Mg2Sc2N2SO (I4/mmm)

Mg2Sc2N2SO was built from MgScNO (P4/mmm) by replacing 50% of the O by S in an ordered pattern.

We optimised the atoms and lattice with plane-wave r2SCAN in our DFT code, keeping the symmetry. For comparison we relaxed it with the hybrid HSE06 (our DFT code) and PBEsol (VASP).

Computing times, on virtual CPUs of a shared AMD EPYC server
Method | k-points | One run
r2SCAN (our DFT code) | 6×6×6 | 19 s on 1 CPU
PBEsol (VASP) | 6×6×6 | not given
OFR2 (VASP) | 6×6×6 | not given
r2SCAN+D3(BJ)-ATM (our DFT code) | 6×6×6 | 9.4 s on 1 CPU
HSE06 (our DFT code) | 4×4×4 | 39 s on 1 CPU
HISS (our DFT code) | 4×4×4 | 44 s on 1 CPU
RPA@r2SCAN (VASP) | n/a | not given
One run is the wall time to compute the 8-atom cell from scratch, at fixed geometry with those k-points, plus any analysis of its bands, orbitals and charges, which differs between methods. Semilocal runs correct the energies, forces and stresses of HSE06 (our DFT code) and HISS (our DFT code) for a coarse k-mesh, and a single run's time leaves them out. The RPA's time for a cell covers about twenty starts of its program, on the primitive cell and several k-meshes, which count as one run.

The formation energy's elemental references include the S8 molecule. The HSE06 k-mesh is coarse, which can put its gap about 0.05 eV off.

The crystal is tetragonal (I4/mmm). Its primitive cell in fractional coordinates:
a, b, c = 4.597, 4.597, 5.696 Å; α, β, γ = 113.8°, 113.8°, 90°
N 0.25 0.25 0.5
N 0.75 0.75 0.5
S 0 0.5 0
O 0.5 0 0
Mg 0 0 0
Mg 0.5 0.5 0
Sc 0.2704 0.7704 0.5408
Sc 0.7296 0.2296 0.4592

Property | Method and value
Band gap (eV) | r2SCAN gives 1.27, HSE06 gives 1.97, PBEsol gives 0.81
Formation energy (eV/atom) | r2SCAN gives −1.972, HSE06 gives −1.852, PBEsol gives −1.841
Volume per atom (Å³) | r2SCAN gives 12.36, HSE06 gives 12.29, PBEsol gives 12.22
Bulk modulus (GPa) | HSE06 gives 156, PBEsol gives 152
Harmonic-mean electron mass (m_e) | r2SCAN gives 0.320, HSE06 gives 0.329, PBEsol gives 0.248

In r2SCAN the gap is direct in this ordered cell; the valence edge is mainly N p; the conduction edge is mainly Sc d. The hybrid HISS in our DFT code disagrees on the band gap, giving 2.57 eV.

At 0 K, r2SCAN finds no imaginary vibration at the zone centre, though the machine-learned potential MACE-MPA-0 finds it unstable, with imaginary vibration at the zone centre (down to 53i cm⁻¹). The RPA's numerical error is about 5 meV per atom in a crystal with a clear gap and 15 in one without, or at times three times that, so it doesn't resolve smaller differences. In RPA@r2SCAN (VASP), at the r2SCAN geometry, this crystal's formation energy from the elements is −1.979 eV/atom.